Relaxed structures: ScTi5N6

One point defect at a time was put into ScTi5N6: N vacancy (site 1 of 2); N vacancy (site 2 of 2). The perfect cell has 36 atoms. Its lattice was held, and the atoms relaxed.

A neutral N vacancy (site 1 of 2) in ScTi5N6 (C2/m), 36-atom cell, relaxed in r2SCAN:
35
Lattice="-0.8711 -4.5297 -4.9337 -0.8711 4.5297 -4.9337 6.9724 0 -4.9379" pbc="T T T"
Sc 5.22 0 -14.795
N 3.466 0 -13.544
Ti 1.76 0 -12.343
N 5.22 -2.981 -11.126
N 0.03 0 -11.114
N 5.22 2.981 -11.126
Sc 3.454 0 -9.841
N 1.756 -2.994 -8.609
N -0.858 -1.525 -8.596
N 4.372 -1.53 -8.622
N 1.719 0 -8.631
N -0.858 1.525 -8.596
N 4.372 1.53 -8.622
N 1.756 2.994 -8.609
Ti 0.061 0 -7.458
Ti 5.169 -2.955 -7.446
Ti 2.614 -1.524 -7.386
Ti 5.242 0 -7.414
Ti 2.614 1.524 -7.386
Ti 5.169 2.955 -7.446
N 3.48 -2.998 -6.197
N 0.846 -1.522 -6.196
N 3.509 0 -6.184
N 0.846 1.522 -6.196
N 3.48 2.998 -6.197
Ti 1.742 -3.004 -4.963
Ti 1.742 3.004 -4.963
Ti -0.82 -1.582 -4.87
Ti 4.368 -1.507 -4.941
Sc 1.734 0 -4.931
Ti 4.368 1.507 -4.941
Ti -0.82 1.582 -4.87
N -0.031 0 -3.702
Ti 0.857 -1.502 -2.458
Ti 0.857 1.502 -2.458

A neutral N vacancy (site 1 of 2) in ScTi5N6 (C2/m), 36-atom cell, relaxed in PBEsol:
35
Lattice="-0.8649 -4.4983 -4.9003 -0.8649 4.4983 -4.9003 6.9245 0 -4.9047" pbc="T T T"
Sc 5.184 0 -14.696
N 3.443 0 -13.451
Ti 1.747 0 -12.259
N 5.183 -2.959 -11.051
N 5.183 2.959 -11.051
N 0.03 0 -11.04
Sc 3.43 0 -9.775
N 1.744 -2.974 -8.551
N 4.343 -1.519 -8.564
N 1.709 0 -8.574
N 4.343 1.519 -8.564
N 1.744 2.974 -8.551
N -0.852 -1.513 -8.537
N -0.852 1.513 -8.537
Ti 5.132 -2.934 -7.398
Ti 0.064 0 -7.409
Ti 5.206 0 -7.364
Ti 5.132 2.934 -7.398
Ti 2.597 -1.511 -7.338
Ti 2.597 1.511 -7.338
N 3.456 -2.977 -6.154
N 0.839 -1.512 -6.154
N 0.839 1.512 -6.154
N 3.456 2.977 -6.154
N 3.486 0 -6.141
Ti 1.731 -2.983 -4.928
Ti 4.338 -1.497 -4.908
Sc 1.722 0 -4.898
Ti 4.338 1.497 -4.908
Ti 1.731 2.983 -4.928
Ti -0.814 -1.574 -4.835
Ti -0.814 1.574 -4.835
N -0.032 0 -3.678
Ti 0.852 -1.491 -2.442
Ti 0.852 1.491 -2.442

A neutral N vacancy (site 2 of 2) in ScTi5N6 (C2/m), 36-atom cell, relaxed in r2SCAN:
35
Lattice="-0.8711 -4.5297 -4.9337 -0.8711 4.5297 -4.9337 6.9724 0 -4.9379" pbc="T T T"
Ti 4.396 -1.503 -12.353
Ti 4.351 1.491 -12.321
N 5.231 -2.983 -11.122
N 5.272 -0.011 -11.109
Sc 3.49 0.012 -9.891
Ti 6.02 -1.508 -9.781
Ti 0.929 1.438 -9.818
Ti 3.467 3.022 -9.835
N 1.75 -3.006 -8.612
N -0.854 -1.521 -8.595
N 4.366 -1.532 -8.613
N 1.719 -0.016 -8.61
N 4.376 1.537 -8.609
N 1.752 2.995 -8.62
Ti 2.711 -1.507 -7.471
Ti 5.227 0.034 -7.388
Ti -0.054 0.092 -7.448
Ti 2.604 1.503 -7.397
Ti 2.601 4.518 -7.401
N 0.9 -4.51 -6.177
N 3.459 -2.989 -6.194
N 6.084 -1.535 -6.199
N 3.509 -0.015 -6.187
N 0.856 1.529 -6.195
N 3.475 2.992 -6.2
Ti 4.346 1.491 -4.967
Sc 1.762 0.019 -4.928
Ti -0.855 1.507 -4.941
Ti 1.716 3.017 -4.914
N 0.014 -2.99 -3.685
N -0.023 0.005 -3.686
N 5.203 0.003 -3.692
Ti 0.909 -1.496 -2.48
Ti 0.833 1.449 -2.509
Sc 0.001 0.001 -0.015

A neutral N vacancy (site 2 of 2) in ScTi5N6 (C2/m), 36-atom cell, relaxed in PBEsol:
35
Lattice="-0.8649 -4.4983 -4.9003 -0.8649 4.4983 -4.9003 6.9245 0 -4.9047" pbc="T T T"
Ti 4.362 -1.49 -12.267
Ti 4.322 1.478 -12.237
N 5.196 -2.962 -11.047
N 5.238 -0.011 -11.034
Sc 3.466 0.012 -9.823
Ti 3.444 3 -9.776
Ti 5.976 -1.497 -9.715
Ti 0.924 1.426 -9.748
N 1.737 -2.985 -8.555
N 4.337 -1.522 -8.555
N 1.707 -0.016 -8.551
N 4.346 1.528 -8.551
N 1.741 2.973 -8.561
N -0.847 -1.512 -8.536
Ti 2.693 -1.495 -7.422
Ti -0.053 0.093 -7.399
Ti 2.585 4.49 -7.351
Ti 5.193 0.032 -7.338
Ti 2.586 1.49 -7.347
N 3.434 -2.968 -6.152
N 6.043 -1.524 -6.156
N 0.85 1.519 -6.153
N 3.451 2.971 -6.159
N 0.895 -4.478 -6.135
N 3.485 -0.014 -6.145
Sc 1.75 0.02 -4.893
Ti -0.85 1.497 -4.907
Ti 4.316 1.481 -4.931
Ti 1.708 2.996 -4.883
N 0.014 -2.967 -3.662
N -0.023 0.004 -3.662
N 5.166 0.001 -3.668
Ti 0.898 -1.485 -2.462
Ti 0.826 1.435 -2.495
Sc 0.002 0.001 -0.013
